Relaxed structures: Pb7S2Se2Te3

One point defect at a time was put into Pb7S2Se2Te3: Pb-on-S antisite; Pb vacancy (site 4 of 4); Li interstitial. The perfect cell has 42 atoms. Its lattice was held, and the atoms relaxed.

A neutral Pb-on-S antisite in Pb7S2Se2Te3 (C2/m), 42-atom cell, relaxed in r2SCAN:
42
Lattice="6.6518 -3.8404 0 6.6518 3.8404 0 -2.2173 1.2801 25.3146" pbc="T T T"
Pb 8.607 0.151 0.028
S 6.685 -1.245 1.594
Pb 4.454 2.549 1.556
S 8.855 2.514 1.594
Pb 4.356 -2.465 3.248
Pb 2.096 1.301 3.248
Pb 6.684 1.261 3.46
Te 8.818 0.03 5.21
Te 4.379 0.078 5.312
Te 6.557 3.85 5.312
Pb 6.572 -1.271 7.273
Pb 2.17 -1.216 7.273
Pb 4.448 2.552 7.294
Se 4.403 -2.523 8.97
Se 2.169 1.288 8.97
Se 6.614 1.302 8.967
Pb -0.009 0.016 10.731
Pb 4.416 0 10.731
Pb 8.867 0.001 10.742
Te 6.658 -1.278 12.657
Te 4.437 2.559 12.661
Te 8.87 2.553 12.657
Pb 2.232 1.275 14.655
Pb 6.668 1.271 14.661
Pb 11.098 1.27 14.655
Se 0.047 -0.025 16.341
Se 4.479 -0.028 16.341
Se 8.917 -0.028 16.332
Pb 2.244 -1.292 18.114
Pb 6.676 -1.297 18.114
Pb 4.463 2.544 18.103
Te 4.52 -2.608 20.027
Te 2.301 1.23 20.027
Te 6.719 1.242 20.041
Pb 0.044 0.015 22.025
Pb 4.443 -0.046 22.025
Pb 8.848 0.012 22.07
S 6.803 -1.301 23.564
S 8.962 2.44 23.564
S 4.567 2.484 23.617
Pb 4.478 -2.413 25.25
Pb 2.112 1.169 25.25

A neutral Pb-on-S antisite in Pb7S2Se2Te3 (C2/m), 42-atom cell, relaxed in PBEsol:
42
Lattice="6.5647 -3.7904 0.0001 6.5647 3.7904 -0.0001 -2.1882 1.2631 24.9819" pbc="T T T"
S 2.187 -1.263 1.577
S 6.564 -1.262 1.577
Pb 4.38 2.525 1.594
Pb 4.376 -2.401 3.228
Pb 2.079 1.201 3.228
Pb 6.672 1.201 3.243
Te 4.372 0.049 5.212
Te 8.79 -0.022 5.206
Te 6.52 3.77 5.212
Pb 2.185 -1.262 7.131
Pb 6.562 -1.262 7.131
Pb 4.38 2.525 7.179
Se 4.374 -2.523 8.86
Se 2.183 1.263 8.859
Se 6.563 1.264 8.86
Pb 0.004 0.001 10.563
Pb 4.377 -0.005 10.563
Pb 8.749 0.002 10.559
Te 2.187 -1.264 12.504
Te 6.564 -1.263 12.504
Te 4.376 2.527 12.503
Pb 2.19 1.265 14.453
Pb 6.566 1.262 14.453
Pb 10.94 1.261 14.453
Se 0.003 0.003 16.148
Se 4.375 -0.005 16.148
Se 8.755 -0.001 16.15
Pb 2.189 -1.259 17.869
Pb 6.561 -1.267 17.869
Pb 4.385 2.522 17.87
Te 2.192 1.267 19.799
Te 6.572 1.259 19.803
Te 10.939 1.258 19.799
Pb 0.003 -0.002 21.745
Pb 4.379 -0.002 21.745
Pb 8.749 0.002 21.802
S 6.588 -1.253 23.307
S 4.366 2.533 23.31
S 8.755 2.501 23.307
Pb 4.492 -2.455 24.923
Pb 2.184 1.127 24.923
Pb 6.44 1.335 24.923

A neutral Pb vacancy (site 4 of 4) in Pb7S2Se2Te3 (C2/m), 42-atom cell, relaxed in r2SCAN:
{"group": "P-1", "cell": {"a": 7.681, "b": 7.681, "c": 25.444, "alpha": 84.22, "beta": 87.12, "gamma": 60.0}, "sites": [["Pb", "2i", 0, 0.1402, 0.5788], ["Pb", "2i", 0, 0.2878, 0.1235], ["Pb", "2i", 0, 0.5706, 0.2822], ["Pb", "2i", 0.3294, 0.0425, 0.8767], ["Pb", "2i", 0.3294, 0.6282, 0.1234], ["Pb", "2i", 0.3336, 0.1919, 0.4214], ["Pb", "2i", 0.3336, 0.4745, 0.5786], ["Pb", "2i", 0.3339, 0.9046, 0.2821], ["Pb", "2i", 0.334, 0.7615, 0.7178], ["Pb", "2i", 0.3348, 0.3327, 0], ["S", "2i", 0, 0.381, 0.9328], ["S", "2i", 0.3571, 0.9768, 0.0669], ["S", "2i", 0.3571, 0.6659, 0.9331], ["Se", "2i", 0, 0.7871, 0.6452], ["Se", "2i", 0.3312, 0.5495, 0.3548], ["Se", "2i", 0.3312, 0.1193, 0.6452], ["Te", "1g", 0, 0.5, 0.5], ["Te", "2i", 0, 0.0724, 0.788], ["Te", "2i", 0.3332, 0.2636, 0.2063], ["Te", "2i", 0.3332, 0.4032, 0.7937], ["Te", "2i", 0.3333, 0.8334, 0.5]]}

A neutral Pb vacancy (site 4 of 4) in Pb7S2Se2Te3 (C2/m), 42-atom cell, relaxed in PBEsol:
{"group": "P-1", "cell": {"a": 7.58, "b": 7.58, "c": 25.109, "alpha": 87.12, "beta": 84.23, "gamma": 60.0}, "sites": [["Pb", "2i", 0.0418, 0.3273, 0.8768], ["Pb", "2i", 0.0949, 0.6654, 0.718], ["Pb", "2i", 0.1397, 0, 0.5791], ["Pb", "2i", 0.192, 0.3336, 0.4212], ["Pb", "2i", 0.2398, 0.6654, 0.282], ["Pb", "2i", 0.2859, 0, 0.1232], ["Pb", "2i", 0.3328, 0.3343, 0], ["Pb", "2i", 0.3691, 0.6728, 0.8768], ["Pb", "2i", 0.4293, 0, 0.718], ["Pb", "2i", 0.4745, 0.3336, 0.5788], ["S", "2i", 0.0225, 0.6456, 0.9339], ["S", "2i", 0.3319, 0.6456, 0.0661], ["S", "2i", 0.3779, 0, 0.9337], ["Se", "2i", 0.1187, 0.3325, 0.6462], ["Se", "2i", 0.2148, 0, 0.3538], ["Se", "2i", 0.4512, 0.6675, 0.6462], ["Te", "1f", 0.5, 0, 0.5], ["Te", "2i", 0.0708, 0, 0.7899], ["Te", "2i", 0.1662, 0.6677, 0.5], ["Te", "2i", 0.2643, 0.333, 0.2051], ["Te", "2i", 0.4027, 0.3331, 0.7949]]}

A neutral Li interstitial in Pb7S2Se2Te3 (C2/m), 42-atom cell, spin-polarized, relaxed in r2SCAN:
43
Lattice="6.6518 -3.8404 0 6.6518 3.8404 0 -2.2173 1.2801 25.3146" pbc="T T T"
Pb 6.651 -3.746 -0.002
Pb 4.518 -0.048 -0.001
Pb 8.787 -0.046 -0.002
S 2.219 -1.281 1.651
S 6.65 -1.279 1.685
S 4.436 2.56 1.651
Pb 2.473 1.132 3.198
Pb 10.835 1.134 3.199
Pb 6.653 1.571 3.199
Li 6.655 -1.282 4.119
Te 0.001 0.049 5.277
Te 4.478 -0.025 5.277
Te 8.827 -0.025 5.277
Pb 4.434 2.562 7.276
Pb 8.867 2.56 7.276
Pb 6.651 -1.28 7.494
Se 2.23 1.273 9.018
Se 6.652 1.295 9.016
Se 11.073 1.272 9.016
Pb 4.429 0.003 10.82
Pb 8.874 0.002 10.821
Pb 6.652 3.835 10.821
Te 2.218 -1.28 12.744
Te 6.651 -1.28 12.743
Te 4.434 2.56 12.744
Pb 4.436 -2.56 14.76
Pb 2.213 1.282 14.759
Pb 6.652 1.279 14.76
Se 0 0 16.457
Se 4.434 0 16.452
Se 8.869 0 16.457
Pb 2.22 -1.278 18.22
Pb 6.649 -1.278 18.22
Pb 4.434 2.557 18.22
Te 2.207 1.286 20.171
Te 6.662 1.286 20.172
Te 11.086 1.268 20.172
Pb 4.434 0.001 22.125
Pb -0.002 0.002 22.158
Pb 8.866 0.001 22.158
S 6.631 -1.268 23.749
S 2.236 -1.271 23.75
S 4.436 2.539 23.75

A neutral Li interstitial in Pb7S2Se2Te3 (C2/m), 42-atom cell, spin-polarized, relaxed in PBEsol:
43
Lattice="6.5648 -3.7902 0.0001 6.5649 3.7904 0 -2.1881 1.2633 24.9819" pbc="T T T"
S 2.189 -1.264 1.609
S 4.378 2.527 1.609
S 6.565 -1.263 1.693
Pb 2.407 1.137 3.154
Pb 10.726 1.139 3.154
Pb 6.565 1.512 3.154
Li 6.567 -1.265 4.11
Te 0.001 0.038 5.22
Te 4.411 -0.02 5.221
Te 8.721 -0.02 5.22
Pb 4.376 2.528 7.2
Pb 8.752 2.527 7.2
Pb 6.565 -1.263 7.377
Se 2.206 1.253 8.914
Se 6.565 1.284 8.913
Se 10.924 1.253 8.913
Pb 0.001 0 10.671
Pb 4.377 0 10.67
Pb 8.753 0 10.671
Te 2.188 -1.263 12.581
Te 6.564 -1.263 12.588
Te 4.377 2.527 12.581
Pb 2.187 1.264 14.556
Pb 6.565 1.264 14.556
Pb 10.941 1.263 14.556
Se 0 0 16.243
Se 4.376 0 16.241
Se 8.753 0 16.243
Pb 2.191 -1.262 17.96
Pb 6.563 -1.262 17.96
Pb 4.377 2.524 17.96
Te 2.183 1.267 19.906
Te 6.57 1.267 19.906
Te 10.941 1.258 19.906
Pb 4.376 0 21.831
Pb -0.001 0.001 21.853
Pb 8.752 0 21.853
S 2.19 -1.263 23.438
S 6.562 -1.262 23.438
S 4.377 2.525 23.438
Pb 4.376 -2.459 24.975
Pb 2.248 1.229 24.975
Pb 6.506 1.23 24.975
